Relaxed structures: MgAl2GeN4

In MgAl2GeN4, every Al atom was replaced by B or Y. Each began in the structure of MgAl2GeN4, and the atoms and the lattice relaxed within its symmetry.

MgAl2GeN4 (I-42m), relaxed in vdW-DF-cx (SIESTA):
{"group": "I-42m", "cell": {"a": 4.553, "c": 8.76}, "sites": [["Al", "4d", 0, 0.5, 0.25], ["Ge", "2b", 0, 0, 0.5], ["Mg", "2a", 0, 0, 0], ["N", "8i", 0.2328, 0.2328, 0.6322]]}

MgY2GeN4 (I-42m), relaxed in PBEsol (our DFT code):
{"group": "I-42m", "cell": {"a": 5.044, "c": 9.352}, "sites": [["Ge", "2b", 0, 0, 0.5], ["Mg", "2a", 0, 0, 0], ["N", "8i", 0.2254, 0.2254, 0.6091], ["Y", "4d", 0, 0.5, 0.25]]}

MgY2GeN4 (I-42m), relaxed in vdW-DF-cx (SIESTA):
{"group": "I-42m", "cell": {"a": 5.131, "c": 9.238}, "sites": [["Ge", "2b", 0, 0, 0.5], ["Mg", "2a", 0, 0, 0], ["N", "8i", 0.2268, 0.2268, 0.6101], ["Y", "4d", 0, 0.5, 0.25]]}
